BaNiPdP4 (I-4m2)

BaNiPdP4 was built from BaPd2P4 (I4/mmm) by replacing 50% of the Pd by Ni in an ordered pattern.

r2SCAN: meta-GGA DFT (our DFT code), gave the structure
HSE06: hybrid DFT (our DFT code), relaxed for itself
PBEsol: plane-wave DFT (our DFT code), relaxed for itself

Computing times, on virtual CPUs of a shared AMD EPYC server
Method | k-points | One run
r2SCAN (our DFT code) | 8×8×8 | 94 s on 1 CPU
r2SCAN (VASP) | 8×8×8 | not given
PBEsol (our DFT code) | 8×8×8 | 62 s on 1 CPU
MS0 (VASP) | 8×8×8 | not given
r2SCAN+rVV10 (our DFT code) | 8×8×8 | 86 s on 2 CPUs
HSE06 (our DFT code) | 7×7×7 | 1.8 min on 6 CPUs
HSEsol (our DFT code) | 7×7×7 | 98 s on 4 CPUs
PBEsol+DMFT (w2dynamics) | 8×8×8 | not given
One run is the wall time to compute the 7-atom cell from scratch, at fixed geometry with those k-points, plus any analysis of its bands, orbitals and charges, which differs between methods. DMFT's k-points and times are for primitive cells, which can have fewer atoms, and one run covers its bands and all the iterations of its loop.

The properties listed below are for a state with no moment on Ni. The formation energy's elemental references include orthorhombic P. HSE06 tends to make a metal's bands too wide and its moments too large, so a GGA is often nearer to measurement. The density of states is a broadened average over interpolated bands, and can be 20% or more from the value at the Fermi level itself.

Formation energy (eV/atom): r2SCAN gives −0.742, HSE06 gives −0.744, PBEsol gives −0.730
Volume per atom (Å³): r2SCAN gives 18.70, HSE06 gives 18.54, PBEsol gives 18.25
Bulk modulus (GPa): PBEsol gives 107
Density of states at E_F (states/eV per atom): r2SCAN gives 0.36, HSE06 gives 0.25, PBEsol gives 0.36
Shear modulus (GPa): PBEsol gives 38
Debye temperature from elasticity (K): PBEsol gives 331

It has no band gap in r2SCAN, and the states at the Fermi level are mainly P p and Ni d. It has none in HSE06 or HSEsol either. Dynamical mean-field theory (PBEsol+DMFT in w2dynamics; U = 8.5 eV and J = 0.93 eV on Ni d; U = 5.1 eV and J = 0.7 eV on Pd d; a static U of 2 eV on P p) describes the paramagnet at 600 K. Such results depend on U and J, and some true Mott insulators stay metals. The paramagnet is a Fermi liquid. It has a mass enhancement of 1.1 and no large unscreened d moment.

At 0 K, PBEsol finds no imaginary vibration at the zone centre.

data_BaNiPdP4
_symmetry_space_group_name_H-M 'I-4m2'
_symmetry_Int_Tables_number 119
_cell_length_a 6.678
_cell_length_b 6.678
_cell_length_c 5.872
_cell_angle_alpha 90
_cell_angle_beta 90
_cell_angle_gamma 90
loop_
_atom_site_label
_atom_site_fract_x
_atom_site_fract_y
_atom_site_fract_z
P1 0 0.2348 0.4869
Pd1 0.5 0 0.25
Ni1 0 0.5 0.25
Ba1 0 0 0